Relaxed structures: Pt3Zn

In Pt3Zn, every Zn atom was replaced by Mn or In. Each began in the structure of Pt3Zn, and the atoms and the lattice relaxed within its symmetry.

Pt3Zn (Pm-3m), relaxed in MS2 (GPAW):
{"group": "Pm-3m", "cell": {"a": 3.864}, "sites": [["Pt", "3c", 0, 0.5, 0.5], ["Zn", "1a", 0, 0, 0]]}

Pt3Mn (Pm-3m), spin-polarized, relaxed in PBE (VASP):
{"group": "Pm-3m", "cell": {"a": 3.926}, "sites": [["Mn", "1a", 0, 0, 0], ["Pt", "3c", 0, 0.5, 0.5]]}

Pt3Mn (Pm-3m), spin-polarized, relaxed in MS2 (GPAW):
{"group": "Pm-3m", "cell": {"a": 3.878}, "sites": [["Mn", "1a", 0, 0, 0], ["Pt", "3c", 0, 0.5, 0.5]]}

Pt3Mn (Pm-3m), held on the lattice of Pt3Zn, spin-polarized, relaxed in PBE (VASP):
{"group": "Pm-3m", "cell": {"a": 3.928}, "sites": [["Mn", "1a", 0, 0, 0], ["Pt", "3c", 0, 0.5, 0.5]]}

Pt3Mn (Pm-3m), held on the lattice of Pt3Zn, spin-polarized, relaxed in LDA (Quantum ESPRESSO):
{"group": "Pm-3m", "cell": {"a": 3.844}, "sites": [["Mn", "1a", 0, 0, 0], ["Pt", "3c", 0, 0.5, 0.5]]}

Pt3Mn (Pm-3m), held on the lattice of Pt3Zn, spin-polarized, relaxed in MS2 (GPAW):
{"group": "Pm-3m", "cell": {"a": 3.864}, "sites": [["Mn", "1a", 0, 0, 0], ["Pt", "3c", 0, 0.5, 0.5]]}
